Relaxed structures: SnGeO2

Hydrostatic pressure was applied to SnGeO2. The atoms and the lattice relaxed at each pressure.

SnGeO2 (Cmc21), at 1.5 GPa, relaxed in rev-vdW-DF2 (VASP):
{"group": "Cmc2_1", "cell": {"a": 4.646, "b": 4.86, "c": 11.167}, "sites": [["Ge", "4a", 0, 0.4928, 0.7254], ["O", "4a", 0, 0.109, 0.683], ["O", "4a", 0, 0.4151, 0.056], ["Sn", "4a", 0, 0.0186, 0.494]]}

SnGeO2 (Cmc21), at 3 GPa, relaxed in rev-vdW-DF2 (VASP):
{"group": "Cmc2_1", "cell": {"a": 4.605, "b": 4.827, "c": 10.93}, "sites": [["Ge", "4a", 0, 0.4989, 0.728], ["O", "4a", 0, 0.1118, 0.6848], ["O", "4a", 0, 0.4113, 0.055], ["Sn", "4a", 0, 0.026, 0.4907]]}

SnGeO2 (Cmc21), at 4.5 GPa, relaxed in rev-vdW-DF2 (VASP):
{"group": "Cmc2_1", "cell": {"a": 4.571, "b": 4.792, "c": 10.792}, "sites": [["Ge", "4a", 0, 0.4975, 0.7296], ["O", "4a", 0, 0.1073, 0.6858], ["O", "4a", 0, 0.4145, 0.0545], ["Sn", "4a", 0, 0.0261, 0.4886]]}
